Relaxed structures: InBPSb

A uniaxial stress strained InBPSb along [0001]. Positive strain is tensile. Indices refer to the conventional cell of the ordered crystal (R3m). The atoms and the rest of the lattice relaxed, so that the only stress is the imposed one.

InBPSb (R3m), relaxed in vdW-DF3-opt1 (Quantum ESPRESSO):
{"group": "R3m", "cell": {"a": 3.922, "c": 19.656}, "sites": [["B", "3a", 0, 0, 0.5088], ["In", "3a", 0, 0, 0.995], ["P", "3a", 0, 0, 0.6083], ["Sb", "3a", 0, 0, 0.1379]]}

InBPSb (R3m), -0.5% uniaxial strain along [0001], relaxed in r2SCAN (VASP):
{"group": "R3m", "cell": {"a": 3.933, "c": 19.575}, "sites": [["B", "3a", 0, 0, 0.509], ["In", "3a", 0, 0, 0.9945], ["P", "3a", 0, 0, 0.6087], ["Sb", "3a", 0, 0, 0.1378]]}

InBPSb (R3m), -0.5% uniaxial strain along [0001], relaxed in PBEsol (Quantum ESPRESSO):
{"group": "R3m", "cell": {"a": 3.903, "c": 19.475}, "sites": [["B", "3a", 0, 0, 0.4914], ["In", "3a", 0, 0, 0.0051], ["P", "3a", 0, 0, 0.3915], ["Sb", "3a", 0, 0, 0.862]]}

InBPSb (R3m), -0.5% uniaxial strain along [0001], relaxed in vdW-DF3-opt1 (Quantum ESPRESSO):
{"group": "R3m", "cell": {"a": 3.926, "c": 19.558}, "sites": [["B", "3a", 0, 0, 0.4913], ["In", "3a", 0, 0, 0.0051], ["P", "3a", 0, 0, 0.3915], ["Sb", "3a", 0, 0, 0.8621]]}

InBPSb (R3m), -1% uniaxial strain along [0001], relaxed in r2SCAN (VASP):
{"group": "R3m", "cell": {"a": 3.937, "c": 19.477}, "sites": [["B", "3a", 0, 0, 0.5089], ["In", "3a", 0, 0, 0.9944], ["P", "3a", 0, 0, 0.6089], ["Sb", "3a", 0, 0, 0.1378]]}

InBPSb (R3m), -1% uniaxial strain along [0001], relaxed in PBEsol (Quantum ESPRESSO):
{"group": "R3m", "cell": {"a": 3.907, "c": 19.378}, "sites": [["B", "3a", 0, 0, 0.4916], ["In", "3a", 0, 0, 0.0052], ["P", "3a", 0, 0, 0.3913], ["Sb", "3a", 0, 0, 0.8619]]}

InBPSb (R3m), -1% uniaxial strain along [0001], relaxed in vdW-DF3-opt1 (Quantum ESPRESSO):
{"group": "R3m", "cell": {"a": 3.93, "c": 19.46}, "sites": [["B", "3a", 0, 0, 0.5085], ["In", "3a", 0, 0, 0.9948], ["P", "3a", 0, 0, 0.6087], ["Sb", "3a", 0, 0, 0.138]]}

InBPSb (R3m), -1.5% uniaxial strain along [0001], relaxed in r2SCAN (VASP):
{"group": "R3m", "cell": {"a": 3.941, "c": 19.379}, "sites": [["B", "3a", 0, 0, 0.5088], ["In", "3a", 0, 0, 0.9942], ["P", "3a", 0, 0, 0.6091], ["Sb", "3a", 0, 0, 0.1379]]}

InBPSb (R3m), -1.5% uniaxial strain along [0001], relaxed in PBEsol (Quantum ESPRESSO):
{"group": "R3m", "cell": {"a": 3.911, "c": 19.28}, "sites": [["B", "3a", 0, 0, 0.5083], ["In", "3a", 0, 0, 0.9946], ["P", "3a", 0, 0, 0.6089], ["Sb", "3a", 0, 0, 0.1381]]}

InBPSb (R3m), -1.5% uniaxial strain along [0001], relaxed in vdW-DF3-opt1 (Quantum ESPRESSO):
{"group": "R3m", "cell": {"a": 3.934, "c": 19.361}, "sites": [["B", "3a", 0, 0, 0.4916], ["In", "3a", 0, 0, 0.0053], ["P", "3a", 0, 0, 0.3911], ["Sb", "3a", 0, 0, 0.862]]}

InBPSb (R3m), -1.5% uniaxial strain along [0001], other dimensions held, relaxed in r2SCAN (VASP):
{"group": "R3m", "cell": {"a": 3.929, "c": 19.379}, "sites": [["B", "3a", 0, 0, 0.5088], ["In", "3a", 0, 0, 0.9944], ["P", "3a", 0, 0, 0.609], ["Sb", "3a", 0, 0, 0.1378]]}

InBPSb (R3m), -1.5% uniaxial strain along [0001], other dimensions held, relaxed in PBEsol (Quantum ESPRESSO):
{"group": "R3m", "cell": {"a": 3.899, "c": 19.28}, "sites": [["B", "3a", 0, 0, 0.5083], ["In", "3a", 0, 0, 0.9948], ["P", "3a", 0, 0, 0.6088], ["Sb", "3a", 0, 0, 0.1381]]}

InBPSb (R3m), -1.5% uniaxial strain along [0001], other dimensions held, relaxed in vdW-DF3-opt1 (Quantum ESPRESSO):
{"group": "R3m", "cell": {"a": 3.922, "c": 19.361}, "sites": [["B", "3a", 0, 0, 0.4916], ["In", "3a", 0, 0, 0.0052], ["P", "3a", 0, 0, 0.3912], ["Sb", "3a", 0, 0, 0.862]]}
